Relaxed structures: SnCu

In SnCu, every Sn atom was replaced by Al, In or Pt. Each began in the structure of SnCu, and the atoms and the lattice relaxed within its symmetry.

SnCu (Cmcm), relaxed in r2SCAN (our DFT code):
{"group": "Cmcm", "cell": {"a": 3.833, "b": 9.308, "c": 4.08}, "sites": [["Cu", "4c", 0, 0.0763, 0.75], ["Sn", "4c", 0, 0.3621, 0.75]]}

SnCu (Cmcm), relaxed in PBEsol (our DFT code):
{"group": "Cmcm", "cell": {"a": 3.779, "b": 9.356, "c": 4.032}, "sites": [["Cu", "4c", 0, 0.0762, 0.75], ["Sn", "4c", 0, 0.3598, 0.75]]}

SnCu (Cmcm), relaxed in TPSS (VASP):
{"group": "Cmcm", "cell": {"a": 3.776, "b": 9.49, "c": 4.052}, "sites": [["Cu", "4c", 0, 0.0762, 0.75], ["Sn", "4c", 0, 0.3592, 0.75]]}

AlCu (Cmcm), relaxed in PBEsol (our DFT code):
{"group": "Cmcm", "cell": {"a": 2.85, "b": 9.392, "c": 3.979}, "sites": [["Al", "4c", 0, 0.3417, 0.75], ["Cu", "4c", 0, 0.0761, 0.75]]}

AlCu (Cmcm), relaxed in TPSS (VASP):
{"group": "Cmcm", "cell": {"a": 2.84, "b": 9.462, "c": 4.008}, "sites": [["Al", "4c", 0, 0.3402, 0.75], ["Cu", "4c", 0, 0.0754, 0.75]]}

InCu (Cmcm), relaxed in r2SCAN (our DFT code) (doubtful: two programs disagree under PBEsol):
{"group": "Cmcm", "cell": {"a": 3.436, "b": 9.763, "c": 4.167}, "sites": [["Cu", "4c", 0, 0.0725, 0.75], ["In", "4c", 0, 0.3498, 0.75]]}

InCu (Cmcm), relaxed in PBEsol (our DFT code) (doubtful: two programs disagree under PBEsol):
{"group": "Cmcm", "cell": {"a": 3.394, "b": 9.769, "c": 4.132}, "sites": [["Cu", "4c", 0, 0.0728, 0.75], ["In", "4c", 0, 0.3495, 0.75]]}

InCu (Cmcm), relaxed in TPSS (VASP):
{"group": "Cmcm", "cell": {"a": 3.288, "b": 10.01, "c": 4.207}, "sites": [["Cu", "4c", 0, 0.0719, 0.75], ["In", "4c", 0, 0.347, 0.75]]}

PtCu (Cmcm), relaxed in r2SCAN (our DFT code):
{"group": "Cmcm", "cell": {"a": 2.679, "b": 9.867, "c": 4.088}, "sites": [["Cu", "4c", 0, 0.0672, 0.75], ["Pt", "4c", 0, 0.3287, 0.75]]}

PtCu (Cmcm), relaxed in PBEsol (our DFT code):
{"group": "Cmcm", "cell": {"a": 2.66, "b": 9.844, "c": 4.063}, "sites": [["Cu", "4c", 0, 0.0666, 0.75], ["Pt", "4c", 0, 0.3275, 0.75]]}

PtCu (Cmcm), relaxed in TPSS (VASP):
{"group": "Cmcm", "cell": {"a": 2.677, "b": 9.9, "c": 4.096}, "sites": [["Cu", "4c", 0, 0.0665, 0.75], ["Pt", "4c", 0, 0.3277, 0.75]]}

AlCu (Cmcm), held on the lattice of SnCu, relaxed in r2SCAN (our DFT code):
{"group": "Cmcm", "cell": {"a": 3.833, "b": 9.308, "c": 4.079}, "sites": [["Al", "4c", 0, 0.3711, 0.75], ["Cu", "4c", 0, 0.082, 0.75]]}

AlCu (Cmcm), held on the lattice of SnCu, relaxed in PBEsol (our DFT code):
{"group": "Cmcm", "cell": {"a": 3.779, "b": 9.356, "c": 4.031}, "sites": [["Al", "4c", 0, 0.364, 0.75], ["Cu", "4c", 0, 0.0804, 0.75]]}

AlCu (Cmcm), held on the lattice of SnCu, relaxed in TPSS (VASP):
{"group": "Cmcm", "cell": {"a": 3.777, "b": 9.489, "c": 4.052}, "sites": [["Al", "4c", 0, 0.363, 0.75], ["Cu", "4c", 0, 0.0811, 0.75]]}
